Crystal record: C4H12F4O2Te2Sn2 (P-1)

This crystal was built from C4H12F4O2S2Sn2 (P-1) by replacing S by Te.

How was it computed?
We optimised the atoms and lattice with plane-wave HSE06+D3 in VASP, keeping the symmetry. For comparison we relaxed it with r2SCAN+D3(BJ) (our DFT code).

Computing times, on virtual CPUs of a shared AMD EPYC server
Method | k-points | One run
HSE06+D3 (VASP) | 3×2×2 | not given
r2SCAN+D3(BJ) (our DFT code) | 4×3×3 | 73 s on 1 CPU
r2SCAN+D3(BJ)+SOC (our DFT code) | 4×3×3 | 86 s on 2 CPUs
DD-r2SCANH (our DFT code) | 2×2×2 | 52 s on 2 CPUs
One run is the wall time to compute the 26-atom cell from scratch, at fixed geometry with those k-points, plus any analysis of its bands, orbitals and charges, which differs between methods. One run of DD-r2SCANH (our DFT code) leaves out the run for its permittivity. Semilocal runs correct the energies, forces and stresses of HSE06+D3 (VASP) for a coarse k-mesh, and a single run's time leaves them out.

Spin-orbit coupling is left out of the properties listed below, though the crystal holds Te. The formation energy's elemental references include diamond-cubic C. HSE06+D3 (VASP): In tests on layered crystals, this functional mostly had a layer's own lattice within 1%, but put the layers 2 to 3% too far apart. The HSE06+D3 k-mesh is coarse, which can put its gap about 0.05 eV off.

Where are the atoms?
The crystal is triclinic, P-1 (No. 2), with a = 6.024 Å, b = 7.476 Å, c = 8.124 Å, α = 74.8°, β = 75.5°, γ = 76.6°. Its sites are H 2i (0.239, 0.606, 0.638), 2i (0.214, 0.428, 0.837), 2i (0.838, 0.328, 0.154), 2i (0.131, 0.284, 0.516), 2i (0.420, 0.265, 0.550), 2i (0.364, 0.117, 0.428); C 2i (0.740, 0.434, 0.227), 2i (0.317, 0.254, 0.462); O 2i (0.275, 0.670, 0.330); F 2i (0.575, 0.171, 0.029), 2i (0.058, 0.164, 0.902); Te 2i (0.384, 0.457, 0.230); Sn 2i (0.188, 0.946, 0.163).

What does the calculation predict?
Property | Method and value
Band gap (eV) | HSE06+D3 gives 4.30, r2SCAN+D3(BJ) gives 3.43
Formation energy (eV/atom) | r2SCAN+D3(BJ) gives −0.750
Volume per atom (Å³) | HSE06+D3 gives 12.94, r2SCAN+D3(BJ) gives 12.45
Harmonic-mean electron mass (m_e) | r2SCAN+D3(BJ) gives 0.959

In HSE06+D3 the gap is indirect; the valence edge is mainly Sn s and F p. The hybrid DD-r2SCANH in our DFT code disagrees on the band gap, giving 5.85 eV.

What is known of its stability?
At 0 K, rVV10 in our DFT code finds no imaginary vibration at the zone centre.